Relaxed structures: NiAl

In NiAl, every Ni atom was replaced by Ir or Pt. Each began in the structure of NiAl, and the atoms and the lattice relaxed within its symmetry.

NiAl (P3m1), relaxed in WC (GPAW):
{"group": "P3m1", "cell": {"a": 2.723, "c": 11.723}, "sites": [["Al", "1a", 0, 0, 0.0876], ["Al", "1a", 0, 0, 0.7659], ["Al", "1b", "1/3", "2/3", 0.5656], ["Ni", "1a", 0, 0, 0.4099], ["Ni", "1b", "1/3", "2/3", 0.2458], ["Ni", "1b", "1/3", "2/3", 0.9251]]}

NiAl (P3m1), relaxed in OFR2 (VASP):
{"group": "P3m1", "cell": {"a": 2.707, "c": 11.693}, "sites": [["Al", "1a", 0, 0, 0.0874], ["Al", "1a", 0, 0, 0.7652], ["Al", "1b", "1/3", "2/3", 0.5664], ["Ni", "1a", 0, 0, 0.4103], ["Ni", "1b", "1/3", "2/3", 0.246], ["Ni", "1b", "1/3", "2/3", 0.9247]]}

NiAl (P3m1), relaxed in rSCAN (GPAW):
{"group": "P3m1", "cell": {"a": 2.718, "c": 11.697}, "sites": [["Al", "1a", 0, 0, 0.0875], ["Al", "1a", 0, 0, 0.7656], ["Al", "1b", "1/3", "2/3", 0.5659], ["Ni", "1a", 0, 0, 0.4105], ["Ni", "1b", "1/3", "2/3", 0.2457], ["Ni", "1b", "1/3", "2/3", 0.9247]]}

IrAl (P3m1), relaxed in r2SCAN (our DFT code):
{"group": "P3m1", "cell": {"a": 2.826, "c": 12.421}, "sites": [["Al", "1a", 0, 0, 0.0817], ["Al", "1a", 0, 0, 0.7601], ["Al", "1b", "1/3", "2/3", 0.5776], ["Ir", "1a", 0, 0, 0.424], ["Ir", "1b", "1/3", "2/3", 0.2364], ["Ir", "1b", "1/3", "2/3", 0.9202]]}

IrAl (P3m1), relaxed in PBEsol (our DFT code):
{"group": "P3m1", "cell": {"a": 2.818, "c": 12.421}, "sites": [["Al", "1a", 0, 0, 0.082], ["Al", "1a", 0, 0, 0.7601], ["Al", "1b", "1/3", "2/3", 0.5772], ["Ir", "1a", 0, 0, 0.4225], ["Ir", "1b", "1/3", "2/3", 0.2376], ["Ir", "1b", "1/3", "2/3", 0.9205]]}

IrAl (P3m1), relaxed in WC (GPAW):
{"group": "P3m1", "cell": {"a": 2.827, "c": 12.443}, "sites": [["Al", "1a", 0, 0, 0.082], ["Al", "1a", 0, 0, 0.76], ["Al", "1b", "1/3", "2/3", 0.5773], ["Ir", "1a", 0, 0, 0.4222], ["Ir", "1b", "1/3", "2/3", 0.238], ["Ir", "1b", "1/3", "2/3", 0.9204]]}

IrAl (P3m1), relaxed in OFR2 (VASP):
{"group": "P3m1", "cell": {"a": 2.821, "c": 12.401}, "sites": [["Al", "1a", 0, 0, 0.0817], ["Al", "1a", 0, 0, 0.7599], ["Al", "1b", "1/3", "2/3", 0.5779], ["Ir", "1a", 0, 0, 0.4234], ["Ir", "1b", "1/3", "2/3", 0.237], ["Ir", "1b", "1/3", "2/3", 0.9202]]}

IrAl (P3m1), relaxed in rSCAN (GPAW):
{"group": "P3m1", "cell": {"a": 2.83, "c": 12.412}, "sites": [["Al", "1a", 0, 0, 0.0817], ["Al", "1a", 0, 0, 0.7601], ["Al", "1b", "1/3", "2/3", 0.5777], ["Ir", "1a", 0, 0, 0.424], ["Ir", "1b", "1/3", "2/3", 0.2365], ["Ir", "1b", "1/3", "2/3", 0.9201]]}

PtAl (P3m1), relaxed in r2SCAN (our DFT code):
{"group": "P3m1", "cell": {"a": 2.918, "c": 12.33}, "sites": [["Al", "1a", 0, 0, 0.0817], ["Al", "1a", 0, 0, 0.7591], ["Al", "1b", "1/3", "2/3", 0.5785], ["Pt", "1a", 0, 0, 0.4275], ["Pt", "1b", "1/3", "2/3", 0.2335], ["Pt", "1b", "1/3", "2/3", 0.9197]]}

PtAl (P3m1), relaxed in PBEsol (our DFT code):
{"group": "P3m1", "cell": {"a": 2.904, "c": 12.334}, "sites": [["Al", "1a", 0, 0, 0.0821], ["Al", "1a", 0, 0, 0.7591], ["Al", "1b", "1/3", "2/3", 0.578], ["Pt", "1a", 0, 0, 0.4259], ["Pt", "1b", "1/3", "2/3", 0.2349], ["Pt", "1b", "1/3", "2/3", 0.92]]}

PtAl (P3m1), relaxed in WC (GPAW):
{"group": "P3m1", "cell": {"a": 2.917, "c": 12.355}, "sites": [["Al", "1a", 0, 0, 0.082], ["Al", "1a", 0, 0, 0.7592], ["Al", "1b", "1/3", "2/3", 0.5781], ["Pt", "1a", 0, 0, 0.4258], ["Pt", "1b", "1/3", "2/3", 0.2348], ["Pt", "1b", "1/3", "2/3", 0.92]]}

PtAl (P3m1), relaxed in OFR2 (VASP):
{"group": "P3m1", "cell": {"a": 2.907, "c": 12.309}, "sites": [["Al", "1a", 0, 0, 0.0819], ["Al", "1a", 0, 0, 0.7589], ["Al", "1b", "1/3", "2/3", 0.5785], ["Pt", "1a", 0, 0, 0.4266], ["Pt", "1b", "1/3", "2/3", 0.2344], ["Pt", "1b", "1/3", "2/3", 0.9198]]}

PtAl (P3m1), relaxed in rSCAN (GPAW):
{"group": "P3m1", "cell": {"a": 2.93, "c": 12.294}, "sites": [["Al", "1a", 0, 0, 0.0819], ["Al", "1a", 0, 0, 0.7589], ["Al", "1b", "1/3", "2/3", 0.5786], ["Pt", "1a", 0, 0, 0.4275], ["Pt", "1b", "1/3", "2/3", 0.2336], ["Pt", "1b", "1/3", "2/3", 0.9195]]}

IrAl (P3m1), held on the lattice of NiAl, relaxed in r2SCAN (our DFT code):
{"group": "P3m1", "cell": {"a": 2.714, "c": 11.711}, "sites": [["Al", "1a", 0, 0, 0.0799], ["Al", "1a", 0, 0, 0.7552], ["Al", "1b", "1/3", "2/3", 0.5839], ["Ir", "1a", 0, 0, 0.4264], ["Ir", "1b", "1/3", "2/3", 0.2376], ["Ir", "1b", "1/3", "2/3", 0.9172]]}

IrAl (P3m1), held on the lattice of NiAl, relaxed in PBEsol (our DFT code):
{"group": "P3m1", "cell": {"a": 2.716, "c": 11.692}, "sites": [["Al", "1a", 0, 0, 0.08], ["Al", "1a", 0, 0, 0.7551], ["Al", "1b", "1/3", "2/3", 0.5837], ["Ir", "1a", 0, 0, 0.4256], ["Ir", "1b", "1/3", "2/3", 0.2382], ["Ir", "1b", "1/3", "2/3", 0.9173]]}

IrAl (P3m1), held on the lattice of NiAl, relaxed in WC (GPAW):
{"group": "P3m1", "cell": {"a": 2.723, "c": 11.723}, "sites": [["Al", "1a", 0, 0, 0.08], ["Al", "1a", 0, 0, 0.755], ["Al", "1b", "1/3", "2/3", 0.5839], ["Ir", "1a", 0, 0, 0.4253], ["Ir", "1b", "1/3", "2/3", 0.2386], ["Ir", "1b", "1/3", "2/3", 0.9172]]}

IrAl (P3m1), held on the lattice of NiAl, relaxed in OFR2 (VASP):
{"group": "P3m1", "cell": {"a": 2.707, "c": 11.694}, "sites": [["Al", "1a", 0, 0, 0.0798], ["Al", "1a", 0, 0, 0.7548], ["Al", "1b", "1/3", "2/3", 0.5842], ["Ir", "1a", 0, 0, 0.4261], ["Ir", "1b", "1/3", "2/3", 0.238], ["Ir", "1b", "1/3", "2/3", 0.9171]]}

IrAl (P3m1), held on the lattice of NiAl, relaxed in rSCAN (GPAW):
{"group": "P3m1", "cell": {"a": 2.718, "c": 11.697}, "sites": [["Al", "1a", 0, 0, 0.0798], ["Al", "1a", 0, 0, 0.755], ["Al", "1b", "1/3", "2/3", 0.584], ["Ir", "1a", 0, 0, 0.4263], ["Ir", "1b", "1/3", "2/3", 0.2378], ["Ir", "1b", "1/3", "2/3", 0.9171]]}
